Relaxed structures: Pd6NiCu

One point defect at a time was put into Pd6NiCu: Pd-on-Cu antisite; Pd vacancy (next to 3 Cu, 1 Ni and 8 Pd). The perfect cell has 32 atoms. Its lattice was held, and the atoms relaxed.

Pd6NiCu (C2/m), spin-polarized, relaxed in r2SCAN:
{"group": "C2/m", "cell": {"a": 8.616, "b": 3.843, "c": 7.594, "beta": 115.81}, "sites": [["Cu", "2c", 0, 0, 0.5], ["Ni", "2a", 0, 0, 0], ["Pd", "4i", 0.0015, 0.5, 0.2469], ["Pd", "4i", 0.2449, 0, 0.8742], ["Pd", "4i", 0.2495, 0.5, 0.6247]]}

Pd6NiCu (C2/m), spin-polarized, relaxed in PBEsol:
{"group": "C2/m", "cell": {"a": 8.54, "b": 3.797, "c": 7.57, "beta": 116.3}, "sites": [["Cu", "2c", 0, 0, 0.5], ["Ni", "2a", 0, 0, 0], ["Pd", "4i", 0.0005, 0.5, 0.2479], ["Pd", "4i", 0.2491, 0, 0.8751], ["Pd", "4i", 0.2499, 0, 0.3747]]}

A neutral Pd-on-Cu antisite in Pd6NiCu (C2/m), 32-atom cell, spin-polarized, relaxed in r2SCAN:
{"group": "C2/m", "cell": {"a": 15.188, "b": 7.686, "c": 8.616, "beta": 115.81}, "sites": [["Cu", "2b", 0, 0.5, 0], ["Cu", "4h", 0, 0.2513, 0.5], ["Ni", "4f", 0.25, 0.25, 0.5], ["Ni", "4i", 0.2496, 0, 0.9995], ["Pd", "2a", 0, 0, 0], ["Pd", "4i", 0.0623, 0.5, 0.748], ["Pd", "4i", 0.0631, 0, 0.7475], ["Pd", "4i", 0.125, 0, 0.4978], ["Pd", "4i", 0.1277, 0.5, 0.4981], ["Pd", "4i", 0.1887, 0.5, 0.2459], ["Pd", "4i", 0.1891, 0, 0.249], ["Pd", "8j", 0.0632, 0.2524, 0.2518], ["Pd", "8j", 0.128, 0.253, 0.9989], ["Pd", "8j", 0.1864, 0.2505, 0.7447]]}

A neutral Pd-on-Cu antisite in Pd6NiCu (C2/m), 32-atom cell, spin-polarized, relaxed in PBEsol:
{"group": "C2/m", "cell": {"a": 15.14, "b": 7.594, "c": 8.54, "beta": 116.3}, "sites": [["Cu", "2b", 0, 0.5, 0], ["Cu", "4h", 0, 0.2504, 0.5], ["Ni", "4f", 0.25, 0.25, 0.5], ["Ni", "4i", 0.2498, 0, 0.9999], ["Pd", "2a", 0, 0, 0], ["Pd", "4i", 0.063, 0.5, 0.7489], ["Pd", "4i", 0.0633, 0, 0.7478], ["Pd", "4i", 0.1256, 0, 0.4985], ["Pd", "4i", 0.1261, 0.5, 0.4989], ["Pd", "4i", 0.1886, 0.5, 0.2504], ["Pd", "4i", 0.1892, 0, 0.2513], ["Pd", "8j", 0.0632, 0.2522, 0.252], ["Pd", "8j", 0.1275, 0.2532, 0.9995], ["Pd", "8j", 0.1872, 0.2501, 0.7477]]}

A neutral Pd vacancy (next to 3 Cu, 1 Ni and 8 Pd) in Pd6NiCu (C2/m), 32-atom cell, spin-polarized, relaxed in r2SCAN:
31
Lattice="0 7.6864 0 3.3632 -3.8432 -6.8087 -8.6153 0 -0.0719" pbc="T T T"
Ni -5.251 0 -6.86
Ni -5.247 3.843 -6.871
Pd -3.513 -1.967 -5.965
Pd 0.795 0 -5.971
Pd -3.513 1.967 -5.965
Pd 0.794 3.843 -5.983
Pd -6.061 -1.982 -5.188
Pd -1.78 0 -5.164
Pd -6.061 1.982 -5.188
Pd -1.833 3.843 -5.09
Pd -0.047 -1.931 -4.272
Pd -4.383 0 -4.342
Pd -0.047 1.931 -4.272
Cu -6.917 0 -3.486
Cu -6.915 3.843 -3.477
Cu -2.627 -1.914 -3.44
Cu -2.627 1.914 -3.44
Pd -5.179 1.966 -2.656
Pd -5.179 5.721 -2.656
Pd -0.883 0 -2.579
Pd -0.875 3.843 -2.539
Pd -3.47 3.843 -1.807
Pd -3.501 0 -1.733
Pd -7.771 1.928 -1.745
Pd -7.771 5.759 -1.745
Pd -6.072 0 -0.905
Pd -1.761 1.92 -0.87
Pd -6.025 3.843 -0.901
Pd -1.761 5.767 -0.87
Ni -4.326 1.922 -0.042
Ni -4.326 5.765 -0.042

A neutral Pd vacancy (next to 3 Cu, 1 Ni and 8 Pd) in Pd6NiCu (C2/m), 32-atom cell, spin-polarized, relaxed in PBEsol:
31
Lattice="0 7.5943 0 3.3726 -3.7971 -6.7773 -8.5403 0 -0.0227" pbc="T T T"
Ni -5.164 0 -6.774
Ni -5.161 3.797 -6.799
Pd -3.466 -1.953 -5.912
Pd 0.827 0 -5.931
Pd -3.466 1.953 -5.912
Pd 0.805 3.797 -5.947
Pd -5.972 -1.97 -5.109
Pd -1.746 0 -5.101
Pd -5.972 1.97 -5.109
Pd -1.78 3.797 -5.071
Pd -4.319 0 -4.271
Pd -0.023 -1.906 -4.247
Pd -0.023 1.906 -4.247
Cu -6.836 0 -3.422
Cu -2.594 1.906 -3.405
Cu -6.84 3.797 -3.409
Cu -2.594 5.688 -3.405
Pd -5.123 1.947 -2.596
Pd -5.123 5.648 -2.596
Pd -0.86 0 -2.547
Pd -0.871 3.797 -2.537
Pd -3.445 0 -1.715
Pd -7.694 1.902 -1.695
Pd -3.441 3.797 -1.741
Pd -7.694 5.692 -1.695
Pd -5.977 0 -0.865
Pd -1.723 1.9 -0.848
Pd -5.981 3.797 -0.848
Pd -1.723 5.694 -0.848
Ni -4.284 1.902 -0.018
Ni -4.284 5.693 -0.018
